Crystal record: BaFeCoP2 (C2)

BaFeCoP2 was derived from BaFeCoP2 (I-4m2) by rearranging the Fe and Co atoms into a pattern of space group C2.

Method
The geometry is from r2SCAN (our DFT code, 500 eV cutoff) under symmetry constraints. Single-point runs followed with the hybrid HSE06 (our DFT code). Values from PBEsol (our DFT code) follow a separate relaxation.

Computing times, on virtual CPUs of a shared AMD EPYC server
Method | k-points | One run
r2SCAN (our DFT code) | 7×7×7 | 4.1 min on 2 CPUs
r2SCAN (VASP) | 7×7×7 | not given
PBEsol (our DFT code) | 7×7×7 | 4.8 min on 1 CPU
r2SCAN+rVV10 (our DFT code) | 7×7×7 | 2.7 min on 8 CPUs
HSE06 (our DFT code) | 7×7×7 | 3.6 min on 16 CPUs
HISS (our DFT code) | 7×7×7 | 3 min on 16 CPUs
One run is the wall time to compute the 15-atom cell from scratch, at fixed geometry with those k-points, plus any analysis of its bands, orbitals and charges, which differs between methods.

The properties listed below are for a state with no moment on Co or Fe. The formation energy's elemental references include orthorhombic P. HSE06 tends to make a metal's bands too wide and its moments too large, so a GGA is often nearer to measurement. The density of states is a broadened average over interpolated bands, and can be 20% or more from the value at the Fermi level itself.

Structure
The crystal is monoclinic (C2). Its primitive cell in fractional coordinates:
a, b, c = 5.3, 6.825, 8.37 Å; α, β, γ = 97.06°, 71.54°, 112.85°
P 0.3429 0.6794 0.9983
P 0.6718 0.6803 0.3316
P 0.0052 0.6798 0.6702
P 0.3247 0.3202 0.6702
P 0.6588 0.3206 0.9983
P 0.9966 0.3197 0.3316
Fe 0.0831 0.5 0.8338
Fe 0.4163 0.5 0.1674
Fe 0.5839 0.5 0.8321
Co 0.7507 0.5 0.4986
Co 0.9162 0.5 0.1677
Co 0.2498 0.5 0.5003
Ba 0.9999 0 0.0001
Ba 0.3336 0 0.3329
Ba 0.6666 0 0.6669

Properties
Property | r2SCAN | HSE06 | PBEsol
Formation energy (eV/atom) | −0.819 | n/a | −0.949
Volume per atom (Å³) | 17.64 | n/a | 17.10
Density of states within 0.4 eV of E_F (states/eV per atom) | 0.49 | 0.29 | 0.56

It has no band gap in r2SCAN. It has none in HSE06 or HISS either.

Stability
At 0 K, the machine-learned potential SevenNet-l3i5 finds no imaginary vibration in a supercell of 60 atoms. In r2SCAN another ordering, of space group I-4m2, lies 5 meV/atom lower.